Relaxed structures: BaPt2Cd4

In BaPt2Cd4, one Cd atom in 16 was replaced by Mg, Ag or In. All runs used one cell of 28 atoms, in which the atoms and the lattice relaxed.

BaPt2Cd4 (P42/mnm), relaxed in r2SCAN+D3(BJ)-ATM:
{"group": "P4_2/mnm", "cell": {"a": 8.396, "c": 4.444}, "sites": [["Ba", "2a", 0, 0, 0], ["Cd", "8i", 0.0891, 0.3423, 0.5], ["Pt", "4f", 0.2214, 0.7786, 0.5]]}

Mg substituting for Cd in BaPt2Cd4 (P42/mnm), 1 in 16, relaxed in r2SCAN:
28
Lattice="0 0 8.9168 8.453 0.0008 4.4584 0.0008 8.3986 4.4584" pbc="T T T"
Cd 2.877 0.738 2.21
Cd 0.756 2.891 2.241
Ba 8.444 0 4.458
Cd 4.989 1.316 4.458
Pt 2.365 2.31 4.458
Cd 1.354 4.933 4.458
Cd 2.877 0.738 6.706
Pt 6.582 1.865 6.694
Cd 0.756 2.891 6.676
Ba 4.241 4.191 6.674
Pt 1.862 6.494 6.713
Ba 8.444 0.016 8.917
Cd 4.95 1.348 8.917
Pt 2.314 2.407 8.917
Cd 7.109 3.464 8.917
Mg 1.351 4.983 8.917
Pt 6.095 6.079 8.917
Cd 3.467 7.072 8.917
Pt 6.582 1.865 11.14
Cd 7.701 5.527 11.139
Pt 1.862 6.494 11.121
Ba 4.241 4.191 11.16
Cd 5.56 7.655 11.156
Cd 7.154 3.439 13.375
Pt 6.124 6.054 13.375
Cd 3.487 7.051 13.375
Cd 7.701 5.527 15.611
Cd 5.56 7.655 15.594

Mg substituting for Cd in BaPt2Cd4 (P42/mnm), 1 in 16, relaxed in PBEsol:
28
Lattice="0 0 8.8517 8.3462 0.0007 4.4259 0.0006 8.302 4.4259" pbc="T T T"
Cd 2.853 0.735 2.194
Cd 0.748 2.865 2.227
Cd 4.931 1.288 4.426
Pt 2.334 2.281 4.426
Cd 1.324 4.878 4.426
Pt 6.495 1.845 6.646
Cd 0.748 2.865 6.625
Ba 4.188 4.143 6.624
Cd 2.853 0.735 6.658
Pt 1.844 6.424 6.656
Ba 8.335 0.017 8.852
Cd 4.891 1.323 8.852
Pt 2.282 2.369 8.852
Cd 7.027 3.423 8.852
Mg 1.327 4.929 8.852
Pt 6.012 6.012 8.852
Cd 3.416 7.009 8.852
Ba 8.341 8.298 8.852
Pt 1.844 6.424 11.047
Pt 6.495 1.845 11.058
Ba 4.188 4.143 11.079
Cd 7.6 5.454 11.053
Cd 5.478 7.562 11.077
Cd 7.074 3.393 13.278
Pt 6.055 5.982 13.278
Cd 3.444 6.977 13.278
Cd 7.6 5.454 15.502
Cd 5.478 7.562 15.478

Mg substituting for Cd in BaPt2Cd4 (P42/mnm), 1 in 16, relaxed in HSE06:
28
Lattice="0 0 8.9753 8.47 -0.0016 4.4877 -0.0016 8.4108 4.4877" pbc="T T T"
Cd 2.889 0.744 2.228
Cd 0.763 2.9 2.256
Ba 8.461 -0.002 4.488
Cd 5.003 1.313 4.488
Pt 2.356 2.304 4.488
Cd 1.343 4.948 4.488
Cd 2.889 0.744 6.748
Pt 6.582 1.881 6.737
Cd 0.763 2.9 6.72
Ba 4.248 4.197 6.718
Pt 1.875 6.489 6.76
Ba 8.463 0.01 8.975
Cd 4.969 1.339 8.975
Pt 2.307 2.392 8.975
Cd 7.127 3.463 8.975
Mg 1.357 4.989 8.975
Pt 6.117 6.098 8.975
Cd 3.469 7.089 8.975
Pt 6.582 1.881 11.214
Ba 4.248 4.197 11.233
Cd 7.708 5.527 11.214
Pt 1.875 6.489 11.19
Cd 5.565 7.661 11.229
Cd 7.17 3.441 13.463
Pt 6.144 6.074 13.463
Cd 3.484 7.062 13.463
Cd 7.708 5.527 15.712
Cd 5.565 7.661 15.697

Ag substituting for Cd in BaPt2Cd4 (P42/mnm), 1 in 16, relaxed in r2SCAN:
28
Lattice="0 0 8.8674 8.431 -0.0168 4.4337 -0.0168 8.4572 4.4337" pbc="T T T"
Cd 2.876 0.745 2.243
Cd 0.761 2.931 2.172
Cd 4.948 1.35 4.434
Pt 2.331 2.388 4.434
Cd 1.306 4.993 4.434
Cd 2.876 0.745 6.624
Pt 6.583 1.848 6.637
Pt 1.844 6.6 6.645
Cd 0.761 2.931 6.696
Ba 4.188 4.22 6.67
Ba 0.005 0.013 8.867
Cd 4.992 1.31 8.867
Pt 2.392 2.313 8.867
Cd 7.106 3.448 8.867
Ag 1.273 4.933 8.867
Pt 6.073 6.053 8.867
Cd 3.429 7.029 8.867
Ba 0 8.446 8.867
Pt 6.583 1.848 11.098
Ba 4.188 4.22 11.065
Cd 7.683 5.558 11.115
Pt 1.844 6.6 11.09
Cd 5.538 7.692 11.064
Cd 7.098 3.496 13.301
Pt 6.031 6.096 13.301
Cd 3.438 7.127 13.301
Cd 7.683 5.558 15.487
Cd 5.538 7.692 15.539

Ag substituting for Cd in BaPt2Cd4 (P42/mnm), 1 in 16, relaxed in PBEsol:
28
Lattice="0 0 8.7993 8.3301 -0.0158 4.3996 -0.0158 8.347 4.3996" pbc="T T T"
Cd 2.851 0.738 2.224
Cd 0.757 2.907 2.156
Cd 4.889 1.321 4.4
Pt 2.299 2.355 4.4
Cd 1.278 4.935 4.4
Cd 2.851 0.738 6.575
Pt 6.505 1.826 6.585
Cd 0.757 2.907 6.644
Ba 4.14 4.165 6.619
Pt 1.824 6.505 6.601
Ba 0.003 0.016 8.799
Cd 4.937 1.279 8.799
Pt 2.364 2.291 8.799
Cd 7.039 3.395 8.799
Ag 1.247 4.877 8.799
Pt 6.01 5.975 8.799
Cd 3.394 6.95 8.799
Ba 0.003 8.333 8.799
Pt 6.505 1.826 11.014
Ba 4.14 4.165 10.979
Cd 7.584 5.474 11.032
Pt 1.824 6.505 10.998
Cd 5.458 7.589 10.977
Cd 7.022 3.448 13.199
Pt 5.957 6.022 13.199
Cd 3.388 7.049 13.199
Cd 7.584 5.474 15.366
Cd 5.458 7.589 15.42

Ag substituting for Cd in BaPt2Cd4 (P42/mnm), 1 in 16, relaxed in HSE06:
28
Lattice="0 0 8.9304 8.4431 -0.0149 4.4652 -0.0149 8.4762 4.4652" pbc="T T T"
Cd 0.767 2.939 2.187
Cd 2.887 0.755 2.261
Cd 4.96 1.349 4.465
Pt 2.322 2.386 4.465
Cd 1.302 5.014 4.465
Cd 2.887 0.755 6.67
Pt 6.579 1.864 6.684
Cd 0.767 2.939 6.744
Ba 4.193 4.232 6.719
Pt 1.862 6.609 6.687
Ba 0.004 0.014 8.93
Cd 5.006 1.308 8.93
Pt 2.384 2.301 8.93
Cd 7.124 3.448 8.93
Ag 1.268 4.956 8.93
Pt 6.095 6.077 8.93
Cd 3.429 7.053 8.93
Ba 0.005 8.46 8.93
Ba 4.193 4.232 11.142
Cd 5.543 7.702 11.142
Pt 6.579 1.864 11.177
Cd 7.69 5.566 11.193
Pt 1.862 6.609 11.174
Cd 7.113 3.499 13.396
Pt 6.055 6.123 13.396
Cd 3.441 7.152 13.396
Cd 7.69 5.566 15.599
Cd 5.543 7.702 15.649

In substituting for Cd in BaPt2Cd4 (P42/mnm), 1 in 16, relaxed in r2SCAN:
28
Lattice="0 0 8.9197 8.4701 0.0111 4.4599 0.011 8.4254 4.4599" pbc="T T T"
Cd 2.885 0.745 2.199
Cd 0.744 2.846 2.265
Cd 5.001 1.337 4.46
Pt 2.376 2.313 4.46
Cd 1.366 4.946 4.46
Cd 2.885 0.745 6.72
Pt 6.585 1.887 6.7
Cd 0.744 2.846 6.655
Ba 4.255 4.217 6.674
Pt 1.887 6.532 6.715
Ba 8.453 0.016 8.92
Cd 4.963 1.359 8.92
Pt 2.336 2.412 8.92
Cd 7.123 3.492 8.92
In 1.381 4.987 8.92
Pt 6.135 6.118 8.92
Cd 3.526 7.146 8.92
Ba 8.477 8.425 8.92
Pt 6.585 1.887 11.139
Cd 7.715 5.547 11.146
Pt 1.887 6.532 11.125
Ba 4.255 4.217 11.166
Cd 5.587 7.695 11.16
Cd 7.146 3.461 13.38
Pt 6.123 6.087 13.38
Cd 3.484 7.085 13.38
Cd 7.715 5.547 15.614
Cd 5.587 7.695 15.599

In substituting for Cd in BaPt2Cd4 (P42/mnm), 1 in 16, relaxed in PBEsol:
28
Lattice="0 0 8.8589 8.3611 0.0114 4.4295 0.0113 8.3227 4.4295" pbc="T T T"
Cd 2.862 0.74 2.183
Cd 0.738 2.822 2.252
Cd 4.945 1.308 4.429
Pt 2.344 2.277 4.429
Cd 1.338 4.886 4.429
Cd 0.738 2.822 6.607
Ba 4.2 4.166 6.627
Cd 2.862 0.74 6.675
Pt 6.495 1.869 6.656
Pt 1.868 6.452 6.662
Ba 8.342 0.018 8.859
Cd 4.901 1.333 8.859
Pt 2.297 2.374 8.859
Cd 7.038 3.449 8.859
In 1.353 4.932 8.859
Pt 6.052 6.052 8.859
Cd 3.469 7.077 8.859
Ba 8.371 8.321 8.859
Pt 6.495 1.869 11.062
Ba 4.2 4.166 11.091
Cd 7.614 5.469 11.063
Pt 1.868 6.452 11.055
Cd 5.503 7.596 11.087
Cd 7.067 3.412 13.288
Pt 6.058 6.013 13.288
Cd 3.443 7.005 13.288
Cd 7.614 5.469 15.513
Cd 5.503 7.596 15.49

In substituting for Cd in BaPt2Cd4 (P42/mnm), 1 in 16, relaxed in r2SCAN+D3(BJ)-ATM:
28
Lattice="0 0 8.8998 8.4215 0.0123 4.4499 0.0122 8.3787 4.4499" pbc="T T T"
Cd 2.875 0.744 2.194
Cd 0.743 2.835 2.26
Cd 4.976 1.325 4.45
Pt 2.362 2.299 4.45
Cd 1.354 4.921 4.45
Cd 0.743 2.835 6.64
Cd 2.875 0.744 6.706
Pt 6.547 1.878 6.686
Ba 4.23 4.195 6.659
Pt 1.878 6.497 6.698
Ba 8.404 0.019 8.9
Cd 4.937 1.347 8.9
Pt 2.321 2.397 8.9
Cd 7.087 3.471 8.9
In 1.366 4.963 8.9
Pt 6.1 6.087 8.9
Cd 3.501 7.114 8.9
Ba 8.431 8.379 8.9
Pt 6.547 1.878 11.114
Ba 4.23 4.195 11.141
Cd 7.67 5.512 11.119
Pt 1.878 6.497 11.102
Cd 5.55 7.65 11.136
Cd 7.111 3.439 13.35
Pt 6.092 6.054 13.35
Cd 3.464 7.05 13.35
Cd 7.67 5.512 15.58
Cd 5.55 7.65 15.564

In substituting for Cd in BaPt2Cd4 (P42/mnm), 1 in 16, relaxed in HSE06:
28
Lattice="0 0 8.9839 8.4823 0.0081 4.492 0.0081 8.4334 4.492" pbc="T T T"
Cd 2.894 0.75 2.215
Cd 0.751 2.858 2.28
Cd 5.013 1.329 4.492
Pt 2.365 2.299 4.492
Cd 1.36 4.955 4.492
Pt 6.582 1.902 6.749
Cd 0.751 2.858 6.704
Ba 4.258 4.218 6.722
Cd 2.894 0.75 6.769
Pt 1.9 6.519 6.768
Ba 8.466 0.016 8.984
Cd 4.976 1.355 8.984
Pt 2.324 2.407 8.984
Cd 7.135 3.49 8.984
In 1.379 4.995 8.984
Pt 6.155 6.138 8.984
Cd 3.522 7.155 8.984
Ba 8.487 8.43 8.984
Pt 6.582 1.902 11.219
Ba 4.258 4.218 11.246
Cd 7.717 5.544 11.226
Pt 1.9 6.519 11.2
Cd 5.588 7.695 11.241
Cd 7.159 3.456 13.476
Pt 6.146 6.104 13.476
Cd 3.481 7.09 13.476
Cd 7.717 5.544 15.725
Cd 5.588 7.695 15.711
